Relaxed structures: FeBr2

Sheets with different numbers of (0001) layers were taken from layered FeBr2, stacked as in the bulk. Each sheet stands free in vacuum, and its atoms and in-plane lattice relaxed.

FeBr2 (P-3m1), spin-polarized, relaxed in rVV10:
{"group": "P-3m1", "cell": {"a": 3.747, "c": 6.176}, "sites": [["Br", "2d", "1/3", "2/3", 0.2447], ["Fe", "1a", 0, 0, 0]]}

A sheet of FeBr2 (P-3m1), 1 layer, spin-polarized, relaxed in rVV10:
3
Lattice="3.7417 0 0 -1.8709 3.2404 0 0 0 16.0227" pbc="T T F"
Br 0 2.16 6.494
Fe 0 0 8.011
Br 1.871 1.08 9.528

A sheet of FeBr2 (P-3m1), 2 layers, spin-polarized, relaxed in rVV10:
6
Lattice="3.7436 0 0 -1.8718 3.2421 0 0 0 22.1985" pbc="T T F"
Br 0 2.161 6.482
Fe 0 0 7.998
Br 1.872 1.081 9.512
Br 0 2.161 12.687
Fe 0 0 14.2
Br 1.872 1.081 15.716

A sheet of FeBr2 (P-3m1), 4 layers, spin-polarized, relaxed in rVV10:
12
Lattice="3.745 0 0 -1.8725 3.2433 0 0 0 34.55" pbc="T T F"
Br 0 2.162 6.476
Fe 0 0 7.992
Br 1.873 1.081 9.505
Br 0 2.162 12.671
Fe 0 0 14.183
Br 1.873 1.081 15.696
Br 0 2.162 18.854
Fe 0 0 20.367
Br 1.873 1.081 21.879
Br 0 2.162 25.045
Fe 0 0 26.558
Br 1.873 1.081 28.074
